Relaxed structures: AlB5N6

In AlB5N6, one N atom in 24 (site 3 of 6) was replaced by C or P. All runs used one cell of 48 atoms, in which the atoms and the lattice relaxed.

C substituting for N (site 3 of 6) in AlB5N6 (Cm), 1 in 24, relaxed in LDA (VASP):
48
Lattice="5.2228 -4.3188 -0.0082 5.2225 4.3184 0.0084 -1.3056 -0.0158 6.9195" pbc="T T T"
N 1.29 0.612 0.532
N 3.916 0.613 0.528
N 6.544 0.61 0.532
N 9.139 0.612 0.543
B 3.917 -2.207 0.703
B 6.52 -2.211 0.689
B 3.914 2.11 0.698
B 6.538 2.108 0.698
N 2.615 -1.803 1.545
N 5.221 -1.802 1.542
N 7.818 -1.827 1.527
N 5.238 2.492 1.533
Al -0.004 -0.014 1.581
Al 2.607 0.015 1.559
Al 5.226 0.018 1.559
Al 7.838 -0.014 1.582
B 2.608 -2.173 3.144
B 5.226 -2.173 3.143
B 5.222 2.126 3.15
B 2.61 2.125 3.151
N 5.234 -3.708 3.268
N 2.605 0.566 3.277
N 5.231 0.566 3.277
N 7.823 0.61 3.277
N 1.315 -1.598 3.865
N 3.917 -1.598 3.865
N 6.52 -1.598 3.865
B 1.303 0.014 3.935
B 3.918 0.012 3.938
B 6.532 0.013 3.935
B 9.14 0.014 3.935
C 3.917 2.73 3.859
N 3.915 -3.757 5.366
B 3.916 -2.162 5.374
B 6.531 -2.16 5.37
N 1.306 0.543 5.369
N 3.918 0.531 5.375
N 6.53 0.542 5.37
B 3.917 2.155 5.374
B 6.526 2.159 5.379
N 2.61 -1.61 6.126
N 5.221 -1.61 6.121
B -0.005 0 6.079
B 2.613 -0.001 6.079
B 5.225 -0.002 6.08
B 7.837 0.002 6.084
N 2.605 2.711 6.142
N 5.232 2.71 6.14

P substituting for N (site 3 of 6) in AlB5N6 (Cm), 1 in 24, relaxed in LDA (VASP):
48
Lattice="5.2896 -4.3625 -0.0045 5.2896 4.3626 0.005 -1.322 -0.0218 6.9602" pbc="T T T"
N 1.312 0.615 0.541
N 3.96 0.619 0.548
N 6.63 0.608 0.543
N 9.255 0.61 0.56
B 3.968 -2.242 0.722
B 6.592 -2.24 0.682
B 3.945 2.12 0.721
B 6.651 2.12 0.706
N 5.279 -1.824 1.54
N 7.87 -1.843 1.517
Al 2.637 -0.014 1.536
Al 5.294 -0.005 1.531
N 5.349 2.521 1.519
N 2.663 -1.83 1.557
Al 0.002 0 1.572
Al 7.934 -0.003 1.578
B 2.472 2.085 3.055
B 5.46 2.086 3.054
B 2.656 -2.166 3.157
B 5.281 -2.165 3.155
N 5.303 -3.706 3.282
N 2.607 0.541 3.269
N 5.328 0.54 3.269
N 7.921 0.655 3.289
N 1.368 -1.623 3.881
N 3.967 -1.6 3.889
N 6.569 -1.623 3.883
P 3.967 2.747 3.874
B 1.314 0.013 3.956
B 3.968 0.013 3.96
B 6.622 0.013 3.958
B 9.255 0.222 3.963
N 3.965 -3.76 5.423
B 3.965 -2.161 5.428
B 6.603 -2.197 5.411
N 1.321 0.534 5.4
N 3.968 0.5 5.431
N 6.616 0.531 5.401
B 6.621 2.167 5.414
B 3.97 2.099 5.592
B -0.004 0.01 6.127
B 2.637 -0.014 6.131
B 5.302 -0.017 6.13
B 7.935 0.012 6.138
N 2.639 -1.634 6.172
N 5.287 -1.635 6.158
N 2.626 2.72 6.223
N 5.319 2.718 6.206
